Relaxed structures: InAlPSb

A uniaxial stress strained InAlPSb along [100]. Positive strain is tensile. Indices refer to the conventional cell of the ordered crystal (Pmm2). The atoms and the rest of the lattice relaxed, so that the only stress is the imposed one.

InAlPSb (Pmm2), relaxed in optB88-vdW (SIESTA):
{"group": "Pmm2", "cell": {"a": 4.268, "b": 4.341, "c": 6.121}, "sites": [["Al", "1d", 0.5, 0.5, 0.525], ["In", "1a", 0, 0, 0.9738], ["P", "1b", 0, 0.5, 0.7304], ["Sb", "1c", 0.5, 0, 0.2707]]}

InAlPSb (Pmm2), +0.75% uniaxial strain along [100], relaxed in PBEsol (VASP):
{"group": "Pmm2", "cell": {"a": 4.237, "b": 4.271, "c": 5.984}, "sites": [["Al", "1d", 0.5, 0.5, 0.5271], ["In", "1a", 0, 0, 0.973], ["P", "1b", 0, 0.5, 0.7307], ["Sb", "1c", 0.5, 0, 0.2692]]}

InAlPSb (Pmm2), +0.75% uniaxial strain along [100], relaxed in optB88-vdW (SIESTA):
{"group": "Pmm2", "cell": {"a": 4.3, "b": 4.341, "c": 6.098}, "sites": [["Al", "1d", 0.5, 0.5, 0.5256], ["In", "1a", 0, 0, 0.9744], ["P", "1b", 0, 0.5, 0.7298], ["Sb", "1c", 0.5, 0, 0.2702]]}

InAlPSb (Pmm2), +1.5% uniaxial strain along [100], relaxed in PBEsol (VASP):
{"group": "Pmm2", "cell": {"a": 4.268, "b": 4.27, "c": 5.96}, "sites": [["Al", "1d", 0.5, 0.5, 0.5277], ["In", "1a", 0, 0, 0.9735], ["P", "1b", 0, 0.5, 0.73], ["Sb", "1c", 0.5, 0, 0.2687]]}

InAlPSb (Pmm2), +1.5% uniaxial strain along [100], relaxed in optB88-vdW (SIESTA):
{"group": "Pmm2", "cell": {"a": 4.332, "b": 4.34, "c": 6.075}, "sites": [["Al", "1d", 0.5, 0.5, 0.5262], ["In", "1a", 0, 0, 0.9749], ["P", "1b", 0, 0.5, 0.7292], ["Sb", "1c", 0.5, 0, 0.2697]]}

InAlPSb (Pmm2), +2.25% uniaxial strain along [100], relaxed in PBEsol (VASP):
{"group": "Pmm2", "cell": {"a": 4.27, "b": 4.3, "c": 5.935}, "sites": [["Al", "1d", 0.5, 0.5, 0.4716], ["In", "1a", 0, 0, 0.0259], ["P", "1c", 0.5, 0, 0.2706], ["Sb", "1b", 0, 0.5, 0.7318]]}

InAlPSb (Pmm2), +2.25% uniaxial strain along [100], relaxed in optB88-vdW (SIESTA):
{"group": "Pmm2", "cell": {"a": 4.34, "b": 4.364, "c": 6.052}, "sites": [["Al", "1d", 0.5, 0.5, 0.4733], ["In", "1a", 0, 0, 0.0245], ["P", "1c", 0.5, 0, 0.2714], ["Sb", "1b", 0, 0.5, 0.7308]]}

InAlPSb (Pmm2), +2.25% uniaxial strain along [100], other dimensions held, relaxed in PBEsol (VASP):
{"group": "Pmm2", "cell": {"a": 4.272, "b": 4.3, "c": 6.007}, "sites": [["Al", "1d", 0.5, 0.5, 0.4722], ["In", "1a", 0, 0, 0.0256], ["P", "1c", 0.5, 0, 0.2701], ["Sb", "1b", 0, 0.5, 0.7321]]}

InAlPSb (Pmm2), +2.25% uniaxial strain along [100], other dimensions held, relaxed in optB88-vdW (SIESTA):
{"group": "Pmm2", "cell": {"a": 4.341, "b": 4.364, "c": 6.121}, "sites": [["Al", "1d", 0.5, 0.5, 0.4737], ["In", "1a", 0, 0, 0.0242], ["P", "1c", 0.5, 0, 0.271], ["Sb", "1b", 0, 0.5, 0.731]]}
